Computed properties of Al3B3N5P (P-6m2)

The starting structure is that of BN (P6_3/mmc), with 1/2 of the B replaced by Al and 1/6 of the N replaced by P in one ordered arrangement.

How was it computed?
Structure relaxed by rev-vdW-DF2 in the program VASP. Also run on that structure: the hybrid HSE06@PBE (GPAW).

Computing times, on virtual CPUs of a shared server
Method | k-points | One run
rev-vdW-DF2 (VASP) | 10×10×1 | not given
HSE06@PBE (GPAW) | 6×6×1 | 2.2 min on 2 CPUs
One run is the wall time to compute the 12-atom cell from scratch, at fixed geometry with those k-points, plus any analysis of its bands, orbitals and charges, which differs between methods.

A machine-learned potential finds that this structure, once disturbed, distorts and gains at least 494 meV per atom. The formation energy's elemental references include orthorhombic P.

What does the calculation predict?
Property | rev-vdW-DF2 | HSE06@PBE
Band gap (eV) | 0.22 | 0.50
Formation energy (eV/atom) | −0.410 | n/a
Volume per atom (Å³) | 13.39 | n/a

The rev-vdW-DF2 gap is so narrow that the bands may be crossed or inverted.

Where are the atoms?
data_Al3B3N5P
_symmetry_space_group_name_H-M 'P-6m2'
_symmetry_Int_Tables_number 187
_cell_length_a 2.983
_cell_length_b 2.983
_cell_length_c 20.839
_cell_angle_alpha 90
_cell_angle_beta 90
_cell_angle_gamma 120
loop_
_atom_site_label
_atom_site_fract_x
_atom_site_fract_y
_atom_site_fract_z
B1 0 0 0.3403
B2 0 0 0.5
N1 0.6667 0.3333 0.1752
N2 0.3333 0.6667 0
N3 0.3333 0.6667 0.3402
Al1 0 0 0
Al2 0 0 0.1751
P1 0.6667 0.3333 0.5

Al has 3 N at 1.72 Å.